Crystal record: Y3Mg2In (P4/mmm)

This crystal was derived from Y3Ag2In (P4/mmm) by replacing Ag by Mg.

Structure relaxed by r2SCAN in our DFT code. Relaxed separately: PBEsol (our DFT code).

Computing times, on virtual CPUs of a shared AMD EPYC server
Method | k-points | One run
r2SCAN (our DFT code) | 11×11×4 | 45 s on 1 CPU
PBEsol (our DFT code) | 11×11×4 | 28 s on 1 CPU
MN15-L (VASP) | 11×11×4 | not given
r2SCAN+SOC (our DFT code) | 11×11×4 | 71 s on 4 CPUs
HSE06 (our DFT code) | 9×9×3 | 38 s on 4 CPUs
One run is the wall time to compute the 6-atom cell from scratch, at fixed geometry with those k-points, plus any analysis of its bands, orbitals and charges, which differs between methods.

The plasma energy is the unscreened one, from the bands' slopes on the Fermi surface, which was sampled on a fine grid of its own, and not on the k-mesh. It is not the plasmon's energy, which is shifted by transitions between bands. Among metals that have been measured, Drude fits to optical data mostly come within 10% of such values for simple and noble metals. They are up to about 40% lower for transition metals and their compounds, and lower still for strongly correlated ones. The mean over directions is a root mean square. The resistivity is only the part that phonons cause in a perfect, ordered crystal, by the Boltzmann equation with harmonic phonons and no thermal expansion. In tests, half of 74 compounds measured 1.1 to 2 times r2SCAN's value, or 1.2 to 2.1 times PBEsol's, in part from their defects. A quarter measured more, carbides often several times as much, and a few about a third less than was computed. The mean over directions is the inverse of the mean conductivity, and is near a polycrystal's value.

Formation energy (eV/atom): r2SCAN gives −0.317, PBEsol gives −0.270
Volume per atom (Å³): r2SCAN gives 27.20, PBEsol gives 26.16
Resistivity from phonons at 300 K (mean over directions), in μΩ cm: r2SCAN gives 40.9, PBEsol gives 50.7
Drude plasma energy (mean over directions), in eV: r2SCAN gives 3.40, PBEsol gives 3.17

It has no band gap in r2SCAN, and the states at the Fermi level are mainly Y d. It has none in HSE06 either.

At 0 K, r2SCAN finds no imaginary vibration in a supercell of 192 atoms.

The crystal is tetragonal (P4/mmm). Its primitive cell in JSON:
{"lattice_angstrom": [[3.8034, 0.0, 0.0], [0.0, 3.8034, 0.0], [0.0, 0.0, 11.2808]], "species": ["Y", "Y", "Y", "Mg", "Mg", "In"], "fractional": [[0.0, 0.0, 0.0], [0.0, 0.0, 0.3352], [0.0, 0.0, 0.6648], [0.5, 0.5, 0.1654], [0.5, 0.5, 0.8346], [0.5, 0.5, 0.5]]}